Relaxed structures: Au3InSb2

In Au3InSb2, every Au atom was replaced by Cu or Ag. Each began in the structure of Au3InSb2, and the atoms and the lattice relaxed within its symmetry.

Cu3InSb2 (Cmcm), relaxed in PBEsol (VASP):
{"group": "Cmcm", "cell": {"a": 12.407, "b": 7.179, "c": 5.001}, "sites": [["Cu", "4a", 0, 0, 0], ["Cu", "8e", 0.1731, 0.5, 0], ["In", "4c", 0, 0.339, 0.25], ["Sb", "8g", 0.1626, 0.1722, 0.75]]}

Ag3InSb2 (Cmcm), relaxed in PBEsol (VASP):
{"group": "Cmcm", "cell": {"a": 12.807, "b": 7.7, "c": 5.522}, "sites": [["Ag", "4a", 0, 0, 0], ["Ag", "8e", 0.169, 0.5, 0], ["In", "4c", 0, 0.3279, 0.25], ["Sb", "8g", 0.1637, 0.1771, 0.75]]}
